Relaxed structures: NiTi

Shear strain was applied to NiTi between [0001] and [1-100]. The strain is the decrease of the right angle between them, in hundredths of a radian. Only the atoms relaxed in the strained cells.

NiTi (P-3), relaxed in r2SCAN:
{"group": "P-3", "cell": {"a": 7.212, "c": 5.329}, "sites": [["Ni", "1b", 0, 0, 0.5], ["Ni", "2d", "1/3", "2/3", 0.4089], ["Ni", "6g", 0.029, 0.6892, 0.1388], ["Ti", "1a", 0, 0, 0], ["Ti", "2d", "1/3", "2/3", 0.9609], ["Ti", "6g", 0.0153, 0.6696, 0.6548]]}

NiTi (P-3), relaxed in PBEsol:
{"group": "P-3", "cell": {"a": 7.187, "c": 5.264}, "sites": [["Ni", "1b", 0, 0, 0.5], ["Ni", "2d", "1/3", "2/3", 0.4106], ["Ni", "6g", 0.0273, 0.6868, 0.14], ["Ti", "1a", 0, 0, 0], ["Ti", "2d", "1/3", "2/3", 0.9547], ["Ti", "6g", 0.0138, 0.6693, 0.6536]]}

NiTi (P-3), +1.12% shear strain between [0001] and [1-100], relaxed in r2SCAN:
{"group": "P-1", "cell": {"a": 5.33, "b": 7.212, "c": 7.212, "alpha": 120.0, "beta": 90.56, "gamma": 90.0}, "sites": [["Ni", "1d", 0.5, 0, 0], ["Ni", "2i", 0.1373, 0.3408, 0.0287], ["Ni", "2i", 0.1387, 0.9706, 0.311], ["Ni", "2i", 0.1409, 0.6908, 0.6619], ["Ni", "2i", 0.409, 0.6673, 0.3347], ["Ti", "1a", 0, 0, 0], ["Ti", "2i", 0.039, 0.3337, 0.6663], ["Ti", "2i", 0.3446, 0.0159, 0.6696], ["Ti", "2i", 0.3447, 0.3301, 0.3455], ["Ti", "2i", 0.3462, 0.6546, 0.9853]]}

NiTi (P-3), +1.12% shear strain between [0001] and [1-100], relaxed in PBEsol:
{"group": "P-1", "cell": {"a": 5.264, "b": 7.187, "c": 7.187, "alpha": 120.0, "beta": 90.56, "gamma": 90.0}, "sites": [["Ni", "1d", 0.5, 0, 0], ["Ni", "2i", 0.1384, 0.3414, 0.0271], ["Ni", "2i", 0.14, 0.9723, 0.3132], ["Ni", "2i", 0.1419, 0.688, 0.6609], ["Ni", "2i", 0.4107, 0.6672, 0.3345], ["Ti", "1a", 0, 0, 0], ["Ti", "2i", 0.0452, 0.3336, 0.6664], ["Ti", "2i", 0.3457, 0.3304, 0.3443], ["Ti", "2i", 0.346, 0.0143, 0.6694], ["Ti", "2i", 0.3475, 0.6557, 0.9868]]}

NiTi (P-3), +2.25% shear strain between [0001] and [1-100], relaxed in r2SCAN:
{"group": "P-1", "cell": {"a": 5.33, "b": 7.212, "c": 7.212, "alpha": 120.0, "beta": 91.12, "gamma": 90.0}, "sites": [["Ni", "1d", 0.5, 0, 0], ["Ni", "2i", 0.1361, 0.3416, 0.0284], ["Ni", "2i", 0.1385, 0.9703, 0.3114], ["Ni", "2i", 0.1429, 0.6925, 0.6637], ["Ni", "2i", 0.4092, 0.668, 0.336], ["Ti", "1a", 0, 0, 0], ["Ti", "2i", 0.0388, 0.3343, 0.666], ["Ti", "2i", 0.344, 0.0166, 0.6695], ["Ti", "2i", 0.3443, 0.3297, 0.3453], ["Ti", "2i", 0.3471, 0.6549, 0.986]]}

NiTi (P-3), +2.25% shear strain between [0001] and [1-100], relaxed in PBEsol:
{"group": "P-1", "cell": {"a": 5.265, "b": 7.187, "c": 7.187, "alpha": 120.0, "beta": 91.12, "gamma": 90.0}, "sites": [["Ni", "1d", 0.5, 0, 0], ["Ni", "2i", 0.1373, 0.3421, 0.0269], ["Ni", "2i", 0.14, 0.972, 0.3134], ["Ni", "2i", 0.1438, 0.6893, 0.6625], ["Ni", "2i", 0.411, 0.6678, 0.3357], ["Ti", "1a", 0, 0, 0], ["Ti", "2i", 0.045, 0.334, 0.6662], ["Ti", "2i", 0.345, 0.3302, 0.3442], ["Ti", "2i", 0.3454, 0.0149, 0.6695], ["Ti", "2i", 0.3486, 0.6559, 0.9873]]}

NiTi (P-3), +3.38% shear strain between [0001] and [1-100], relaxed in r2SCAN:
{"group": "P-1", "cell": {"a": 5.33, "b": 7.212, "c": 7.212, "alpha": 120.0, "beta": 91.68, "gamma": 90.0}, "sites": [["Ni", "1d", 0.5, 0, 0], ["Ni", "2i", 0.1351, 0.3423, 0.0282], ["Ni", "2i", 0.1384, 0.9702, 0.3119], ["Ni", "2i", 0.1449, 0.6943, 0.6656], ["Ni", "2i", 0.4094, 0.6688, 0.3374], ["Ti", "1a", 0, 0, 0], ["Ti", "2i", 0.0387, 0.3349, 0.6657], ["Ti", "2i", 0.3433, 0.0172, 0.6696], ["Ti", "2i", 0.3441, 0.3294, 0.3451], ["Ti", "2i", 0.348, 0.6552, 0.9866]]}

NiTi (P-3), +3.38% shear strain between [0001] and [1-100], relaxed in PBEsol:
{"group": "P-1", "cell": {"a": 5.265, "b": 7.187, "c": 7.188, "alpha": 120.0, "beta": 91.68, "gamma": 90.0}, "sites": [["Ni", "1d", 0.5, 0, 0], ["Ni", "2i", 0.136, 0.3429, 0.0268], ["Ni", "2i", 0.1404, 0.9718, 0.3135], ["Ni", "2i", 0.1458, 0.6908, 0.6641], ["Ni", "2i", 0.4114, 0.6685, 0.3369], ["Ti", "1a", 0, 0, 0], ["Ti", "2i", 0.0448, 0.3343, 0.6659], ["Ti", "2i", 0.3445, 0.3301, 0.344], ["Ti", "2i", 0.3449, 0.0156, 0.6697], ["Ti", "2i", 0.3496, 0.656, 0.9876]]}
